MnNiZn3Cd3 (Amm2)

This crystal was derived from MnNiZn6 (P4/mmm) by replacing 50% of the Zn by Cd in an ordered pattern.

How was it computed?
We optimised the atoms and lattice with plane-wave PBEsol in Quantum ESPRESSO, keeping the symmetry. We then ran r2SCAN (VASP) on the result. For comparison we relaxed it with the machine-learned potential PET-OMat-S.

Computing times, on virtual CPUs of a shared Intel Xeon server
Method | k-points | One run
PBEsol (Quantum ESPRESSO) | 7×7×10 | 4.2 min on 16 CPUs
r2SCAN (VASP) | 7×7×10 | not given
OFR2 (VASP) | 7×7×10 | not given
PET-OMat-S | n/a | under 1 s on 1 CPU
PBEsol+DMFT (w2dynamics) | 10×6×6 | not given
One run is the wall time to compute the 8-atom cell from scratch, at fixed geometry with those k-points, plus any analysis of its bands, orbitals and charges, which differs between methods. DMFT's k-points and times are for primitive cells, which can have fewer atoms, and one run covers its bands and all the iterations of its loop.

The formation energy's elemental references include antiferromagnetic fcc Mn. The density of states is a broadened average over interpolated bands, and can be 20% or more from the value at the Fermi level itself. The spins were started parallel, and another order may lie lower.

What does the calculation predict?
Property | PBEsol | PET-OMat-S | r2SCAN
Formation energy (eV/atom) | 0.088 | 0.072 | n/a
Spin moment per atom (μB) | 0.41 | n/a | 0.45
Volume per atom (Å³) | 15.35 | 16.28 | n/a
Bulk modulus (GPa) | n/a | 48 | n/a
Density of states within 0.4 eV of E_F (states/eV per atom) | 0.42 | n/a | 0.35

It has no band gap in PBEsol. Dynamical mean-field theory (PBEsol+DMFT in w2dynamics; U = 6 eV and J = 0.76 eV on Mn d; U = 8.5 eV and J = 0.93 eV on Ni d) describes the paramagnet at 600 K. Such results depend on U and J. The paramagnet is a bad metal, in which d electrons of Mn scatter too strongly to form quasiparticles, so it has no mass enhancement. It has unscreened d moments of up to 3.1 μB.

What is known of its stability?
At 0 K, PET-OMat-S finds it unstable, with imaginary vibration in a supercell of 64 atoms (down to 36i cm⁻¹). In PBEsol it is unstable against its elements.

Where are the atoms?
The crystal is orthorhombic (Amm2). Its primitive cell in JSON:
{"lattice_angstrom": [[5.5924, -0.069, 0.0], [-0.069, 5.5924, 0.0], [0.0, 0.0, 3.9275]], "species": ["Mn", "Ni", "Cd", "Cd", "Cd", "Zn", "Zn", "Zn"], "fractional": [[0.9937, 0.9937, 0.0], [0.5094, 0.5094, 0.0], [0.9927, 0.5048, 0.0], [0.5048, 0.9927, 0.0], [0.2598, 0.2598, 0.5], [0.7389, 0.7389, 0.5], [0.7505, 0.2501, 0.5], [0.2501, 0.7505, 0.5]]}